Crystal record: PrCoB4 (Pbam)

The starting structure is that of HoAlB4 (Pbam), with Ho replaced by Pr, and Al replaced by Co.

Method
VASP relaxed the atoms and the lattice in PBE, with PBE PAW potentials (B, Co, Pr_3), a 520 eV cutoff, Gaussian smearing of 0.1 eV and 5×2×8 k-points along the computed cell's own vectors. The spins are collinear and spin–orbit coupling is left out, so no moment has an orbital part. An atom's moment is the part within a sphere round it, so the atoms' moments needn't add up to the cell's.

Computing times, on virtual CPUs of a shared Intel Xeon server
Method | k-points | Work | Runs | Total CPU time
PBE (VASP) | 5×2×8 | 1 cell of 24 atoms, relaxed | 4 | 2.4 h
A total includes any relaxation, mostly from another method's geometry, and further runs for band edges, spin states, other properties or references, whose cells and meshes can differ.

The 4f electrons of Pr are frozen in the core, as in Pr³⁺, so no computed moment includes theirs. By Hund's rules the free ion has 3.2 μB, from spin and orbit together, and a crystal's field can lower that. The PBE formation energy is against the pure elements, each relaxed by the same method, and has no fitted corrections. In a test on known compounds, such values lay typically 0.05 eV per atom from measured enthalpies, and over 0.18 in one case of ten. It doesn't show whether the crystal is stable against other compounds.

Structure
The crystal is orthorhombic (Pbam). Its 24-atom cell in POSCAR format:
PrCoB4
1.0
6.0274 0 0
0 11.685 0
0 0 3.5145
B Co Pr
16 4 4
Direct
0.1094 0.0446 0
0.8906 0.9554 0
0.3906 0.5446 0
0.6094 0.4554 0
0.1443 0.4665 0
0.8557 0.5335 0
0.3557 0.9665 0
0.6443 0.0335 0
0.0212 0.1868 0
0.9788 0.8132 0
0.4788 0.6868 0
0.5212 0.3132 0
0.224 0.3183 0
0.776 0.6817 0
0.276 0.8183 0
0.724 0.1817 0
0.3668 0.4121 0.5
0.6332 0.5879 0.5
0.1332 0.9121 0.5
0.8668 0.0879 0.5
0.3742 0.1504 0.5
0.6258 0.8496 0.5
0.1258 0.6504 0.5
0.8742 0.3496 0.5

Spin moments in μB, without the 4f electrons of Pr, in the same order of atoms:
PBE: 0.00 0.00 0.00 0.00 0.00 0.00 0.00 0.00 0.00 0.00 0.00 0.00 0.00 0.00 0.00 0.00 0.00 0.00 0.00 0.00 0.00 0.00 0.00 0.00

Results
Net spin moment of the 24-atom cell, without the 4f electrons of Pr: PBE gives 0.00 μB
Formation energy: PBE gives −0.409 eV/atom
Volume: PBE gives 10.31 Å³ per atom

In PBE the state given has no atom with a moment of 0.1 μB or more, and no gap or one of under 0.1 eV. Its spins started with sizes of 2.5 μB on Co. The crystal was first relaxed from a start with parallel spins, and two other patterns of signs were then tried at that geometry. Both ended with much the same moments as the first. An order that wasn't tried may lie lower. The relaxation kept the symmetry of the atoms and their starting spins. Any distortions of under 0.02 Å were then averaged out.